Relaxed structures: MoAl2B2

In MoAl2B2, every Al atom was replaced by Ga, In or Tl. Each began in the structure of MoAl2B2, and the atoms and the lattice relaxed within its symmetry.

MoGa2B2 (Imm2), held on the lattice of MoAl2B2, relaxed in PBEsol (VASP):
{"group": "Imm2", "cell": {"a": 3.182, "b": 7.075, "c": 5.492}, "sites": [["B", "4d", 0, 0.3789, 0.2108], ["Ga", "4d", 0, 0.3288, 0.8046], ["Mo", "2a", 0, 0, 0.9693]]}
